Crystal record: TiNbV2N4 (P4/mmm)

TiNbV2N4 was derived from ZrNbV2N4 (P4/mmm; itself made from NbN by substitution) by replacing Zr by Ti.

Method
r2SCAN: meta-GGA DFT (VASP), gave the structure
PBEsol: plane-wave DFT (VASP), relaxed for itself
PET-OMat-S: machine-learned potential, relaxed for itself
HLE17: meta-GGA DFT (VASP), at the r2SCAN geometry

Computing times, on virtual CPUs of a shared AMD EPYC server
Method | k-points | One run
r2SCAN (VASP) | 13×13×5 | not given
PBEsol (VASP) | 13×13×5 | not given
HLE17 (VASP) | 13×13×5 | not given
RPA@PBEsol (VASP) | n/a | not given
PET-OMat-S | n/a | under 1 s on 1 CPU
PBEsol+DMFT (w2dynamics) | 16×16×6 | 36 min on 8 CPUs
One run is the wall time to compute the 8-atom cell from scratch, at fixed geometry with those k-points, plus any analysis of its bands, orbitals and charges, which differs between methods. The RPA's time for a cell covers about twenty starts of its program, on the primitive cell and several k-meshes, which count as one run. DMFT's k-points and times are for primitive cells, which can have fewer atoms, and one run covers its bands and all the iterations of its loop.

A machine-learned potential finds that this structure, once disturbed, distorts and gains at least 17 meV per atom. HLE17 is the meta-GGA TPSS with its exchange raised by a quarter and its correlation halved, for band gaps. The density of states is a broadened average over interpolated bands, and can be 20% or more from the value at the Fermi level itself. A review of the runs doubts the density of states, formation energy and volume per atom from r2SCAN (VASP), as a missing or small moment may come from starting with too little spin, or none.

Structure
The crystal is tetragonal (P4/mmm). Its primitive cell in extended XYZ format, in Å:
8
Lattice="2.9948 0 0 0 2.9948 0 0 0 8.4483" pbc="T T T"
N 0 0 6.377
N 1.497 1.497 0
N 0 0 2.071
N 1.497 1.497 4.224
V 1.497 1.497 2.07
V 1.497 1.497 6.379
Ti 0 0 0
Nb 0 0 4.224

Properties
Property | r2SCAN | PBEsol | PET-OMat-S | HLE17
Formation energy (eV/atom) | −1.349 | −1.360 | −1.159 | n/a
Volume per atom (Å³) | 9.47 | 9.26 | 9.68 | n/a
Bulk modulus (GPa) | n/a | n/a | 278 | n/a
Density of states at E_F (states/eV per atom) | 0.71 | 0.70 | n/a | 0.84

It has no band gap in r2SCAN, and the states at the Fermi level are mainly V d. Dynamical mean-field theory (PBEsol+DMFT in w2dynamics; U = 3.1 eV and J = 0.48 eV on Nb d; U = 4.6 eV and J = 0.57 eV on Ti d; U = 5.8 eV and J = 0.64 eV on V d; a static U of 6 eV on N p) describes the paramagnet at 600 K. Such results depend on U and J, and some true Mott insulators stay metals. The paramagnet is a bad metal, in which d electrons of V scatter too strongly to form quasiparticles, so it has no mass enhancement. It has unscreened d moments of up to 1.7 μB.

Stability
At 0 K, PET-OMat-S finds it unstable, with imaginary vibration at the zone centre (down to 114i cm⁻¹). The RPA's numerical error is about 5 meV per atom in a crystal with a clear gap and 15 in one without (40 in a magnetic metal), or at times three times that, so it doesn't resolve smaller differences. In RPA@PBEsol (VASP), at the r2SCAN geometry and so with some strain energy, this crystal's formation energy from the elements is −1.179 eV/atom.